Relaxed structures: Cs2Te3

Films of Cs2Te3 with (110) faces were cut to different thicknesses. Each has the bulk's composition, and bare surfaces. The in-plane lattice was held at the bulk's, and all atoms relaxed.

The (110) surface of Cs2Te3 (Cmc21), 6.9 Å film, relaxed in r2SCAN (VASP):
10
Lattice="7.5528 0 0 0 8.7557 0 0 0 18.9198" pbc="T T F"
Cs 5.87 7.641 6.604
Te 2.089 8.654 6.553
Te 0.49 1.582 8.076
Te 5.631 4.322 8.687
Cs 1.783 5.478 8.88
Cs 3.706 1.1 10.04
Te 7.41 8.7 10.232
Te 4.998 5.96 10.844
Cs 7.171 3.263 12.315
Te 3.399 4.276 12.367

The (110) surface of Cs2Te3 (Cmc21), 6.9 Å film, relaxed in PBEsol (VASP):
10
Lattice="7.3877 0 0 0 8.371 0 0 0 18.9198" pbc="T T F"
Cs 5.727 7.303 6.634
Te 2.02 8.312 6.592
Te 0.412 1.594 8.163
Te 5.598 4.022 8.678
Cs 1.807 5.229 8.854
Cs 3.561 1.044 10.066
Te 7.159 8.208 10.242
Te 4.957 5.78 10.757
Cs 7.03 3.118 12.286
Te 3.349 4.126 12.328

The (110) surface of Cs2Te3 (Cmc21), 13.7 Å film, relaxed in r2SCAN (VASP):
20
Lattice="7.5528 0 0 0 8.7557 0 0 0 25.7899" pbc="T T F"
Te 2.198 8.634 6.338
Cs 5.961 7.602 6.474
Te 0.621 1.538 7.886
Te 5.723 4.385 8.701
Cs 1.901 5.445 8.661
Cs 3.79 1.155 9.96
Te 7.478 8.659 10.02
Te 5.027 6.075 10.818
Te 3.287 4.403 12.248
Cs 7.03 3.081 12.253
Te 4.945 0.025 13.542
Cs 1.203 7.459 13.537
Te 3.206 1.697 14.972
Te 0.754 4.281 15.77
Cs 4.443 5.533 15.83
Te 2.51 0.007 17.089
Cs 6.331 1.067 17.129
Te 0.059 5.916 17.904
Cs 2.271 3.224 19.316
Te 6.035 4.256 19.452

The (110) surface of Cs2Te3 (Cmc21), 13.7 Å film, relaxed in PBEsol (VASP):
20
Lattice="7.3877 0 0 0 8.371 0 0 0 25.7899" pbc="T T F"
Te 1.995 8.315 6.483
Cs 5.702 7.257 6.58
Te 0.379 1.555 8.073
Te 5.573 4.137 8.803
Cs 1.822 5.22 8.78
Cs 3.559 1.116 9.99
Te 7.113 8.19 10.159
Te 4.884 5.889 10.929
Cs 6.842 2.934 12.255
Te 3.192 4.123 12.384
Te 4.861 8.308 13.405
Cs 1.211 7.12 13.535
Te 3.169 1.703 14.86
Te 0.94 4.005 15.631
Cs 4.493 5.301 15.799
Cs 6.23 1.035 17.009
Te 2.48 8.323 16.987
Te 0.285 5.74 17.717
Cs 2.351 3.072 19.209
Te 6.058 4.129 19.306

The (110) surface of Cs2Te3 (Cmc21), 20.6 Å film, relaxed in r2SCAN (VASP):
30
Lattice="7.5528 0 0 0 8.7557 0 0 0 32.6599" pbc="T T F"
Te 2.178 8.611 6.199
Cs 5.945 7.591 6.338
Te 0.611 1.527 7.747
Cs 1.891 5.436 8.537
Te 5.72 4.37 8.563
Cs 3.79 1.147 9.816
Te 7.477 8.665 9.898
Te 5.035 6.06 10.685
Te 3.303 4.379 12.118
Cs 7.062 3.094 12.152
Te 5.022 0.008 13.365
Cs 1.262 7.456 13.408
Te 3.299 1.666 14.817
Te 0.834 4.36 15.723
Cs 4.542 5.525 15.651
Te 2.59 8.738 16.937
Cs 6.435 1.148 17.009
Te 0.125 6.044 17.843
Cs 2.162 3.078 19.252
Te 5.955 4.386 19.294
Te 0.121 0.001 20.542
Cs 3.915 7.472 20.508
Te 5.942 1.682 21.975
Te 3.499 4.287 22.762
Cs 7.186 5.525 22.844
Cs 1.533 1.059 24.123
Te 5.257 8.748 24.097
Te 2.813 5.904 24.913
Cs 5.032 3.214 26.322
Te 1.246 4.233 26.461

The (110) surface of Cs2Te3 (Cmc21), 20.6 Å film, relaxed in PBEsol (VASP):
30
Lattice="7.3877 0 0 0 8.371 0 0 0 32.6599" pbc="T T F"
Te 1.995 8.306 6.46
Cs 5.707 7.246 6.571
Te 0.385 1.551 8.051
Te 5.596 4.133 8.803
Cs 1.837 5.221 8.766
Cs 3.569 1.118 9.959
Te 7.118 8.203 10.149
Te 4.896 5.887 10.925
Cs 6.871 2.94 12.295
Te 3.194 4.108 12.362
Te 4.852 8.315 13.355
Cs 1.194 7.096 13.505
Te 3.13 1.682 14.798
Te 0.914 4.106 15.737
Cs 4.51 5.285 15.727
Cs 6.227 1.1 16.933
Te 2.435 8.292 16.923
Te 0.219 5.868 17.862
Cs 2.155 2.91 19.155
Te 5.885 4.13 19.305
Te 0.155 8.293 20.298
Cs 3.866 7.126 20.365
Te 5.841 1.701 21.735
Te 3.618 4.017 22.51
Cs 7.168 5.303 22.701
Cs 1.512 1.035 23.894
Te 5.14 8.318 23.857
Te 2.964 5.736 24.609
Cs 5.03 3.061 26.089
Te 1.354 4.12 26.2
